Relaxed structures: TaNb2Rh3

In TaNb2Rh3, every Ta atom was replaced by Ti, V, Mn or W. Each began in the structure of TaNb2Rh3, and the atoms and the lattice relaxed within its symmetry.

TiNb2Rh3 (P4/mmm), relaxed in PBEsol:
{"group": "P4/mmm", "cell": {"a": 2.865, "c": 10.987}, "sites": [["Nb", "2g", 0, 0, 0.3281], ["Rh", "1d", 0.5, 0.5, 0.5], ["Rh", "2h", 0.5, 0.5, 0.1487], ["Ti", "1a", 0, 0, 0]]}

TiNb2Rh3 (P4/mmm), relaxed in r2SCAN+rVV10:
{"group": "P4/mmm", "cell": {"a": 2.884, "c": 10.97}, "sites": [["Nb", "2g", 0, 0, 0.3277], ["Rh", "1d", 0.5, 0.5, 0.5], ["Rh", "2h", 0.5, 0.5, 0.1464], ["Ti", "1a", 0, 0, 0]]}

VNb2Rh3 (P4/mmm), relaxed in PBEsol:
{"group": "P4/mmm", "cell": {"a": 2.794, "c": 11.224}, "sites": [["Nb", "2g", 0, 0, 0.3281], ["Rh", "1d", 0.5, 0.5, 0.5], ["Rh", "2h", 0.5, 0.5, 0.1481], ["V", "1a", 0, 0, 0]]}

VNb2Rh3 (P4/mmm), relaxed in r2SCAN+rVV10:
{"group": "P4/mmm", "cell": {"a": 2.806, "c": 11.243}, "sites": [["Nb", "2g", 0, 0, 0.3278], ["Rh", "1d", 0.5, 0.5, 0.5], ["Rh", "2h", 0.5, 0.5, 0.147], ["V", "1a", 0, 0, 0]]}

MnNb2Rh3 (P4/mmm), spin-polarized, not the ground state, relaxed in PBEsol:
{"group": "P4/mmm", "cell": {"a": 2.836, "c": 10.942}, "sites": [["Mn", "1a", 0, 0, 0], ["Nb", "2g", 0, 0, 0.3252], ["Rh", "1d", 0.5, 0.5, 0.5], ["Rh", "2h", 0.5, 0.5, 0.1507]]}

MnNb2Rh3 (P4/mmm), spin-polarized, not the ground state, relaxed in r2SCAN+rVV10:
{"group": "P4/mmm", "cell": {"a": 2.898, "c": 10.737}, "sites": [["Mn", "1a", 0, 0, 0], ["Nb", "2g", 0, 0, 0.3233], ["Rh", "1d", 0.5, 0.5, 0.5], ["Rh", "2h", 0.5, 0.5, 0.1543]]}

WNb2Rh3 (P4/mmm), relaxed in PBEsol:
{"group": "P4/mmm", "cell": {"a": 2.783, "c": 11.633}, "sites": [["Nb", "2g", 0, 0, 0.3332], ["Rh", "1d", 0.5, 0.5, 0.5], ["Rh", "2h", 0.5, 0.5, 0.1599], ["W", "1a", 0, 0, 0]]}

WNb2Rh3 (P4/mmm), relaxed in r2SCAN+rVV10:
{"group": "P4/mmm", "cell": {"a": 2.792, "c": 11.662}, "sites": [["Nb", "2g", 0, 0, 0.333], ["Rh", "1d", 0.5, 0.5, 0.5], ["Rh", "2h", 0.5, 0.5, 0.1595], ["W", "1a", 0, 0, 0]]}

WNb2Rh3 (P4/mmm), relaxed in HSE06:
{"group": "P4/mmm", "cell": {"a": 2.789, "c": 11.615}, "sites": [["Nb", "2g", 0, 0, 0.3334], ["Rh", "1d", 0.5, 0.5, 0.5], ["Rh", "2h", 0.5, 0.5, 0.1605], ["W", "1a", 0, 0, 0]]}

VNb2Rh3 (P4/mmm), held on the lattice of TaNb2Rh3, relaxed in r2SCAN:
{"group": "P4/mmm", "cell": {"a": 2.849, "c": 11.55}, "sites": [["Nb", "2g", 0, 0, 0.3283], ["Rh", "1d", 0.5, 0.5, 0.5], ["Rh", "2h", 0.5, 0.5, 0.1459], ["V", "1a", 0, 0, 0]]}

VNb2Rh3 (P4/mmm), held on the lattice of TaNb2Rh3, relaxed in PBEsol:
{"group": "P4/mmm", "cell": {"a": 2.83, "c": 11.497}, "sites": [["Nb", "2g", 0, 0, 0.3285], ["Rh", "1d", 0.5, 0.5, 0.5], ["Rh", "2h", 0.5, 0.5, 0.1476], ["V", "1a", 0, 0, 0]]}

VNb2Rh3 (P4/mmm), held on the lattice of TaNb2Rh3, relaxed in r2SCAN+rVV10:
{"group": "P4/mmm", "cell": {"a": 2.841, "c": 11.518}, "sites": [["Nb", "2g", 0, 0, 0.3282], ["Rh", "1d", 0.5, 0.5, 0.5], ["Rh", "2h", 0.5, 0.5, 0.1461], ["V", "1a", 0, 0, 0]]}
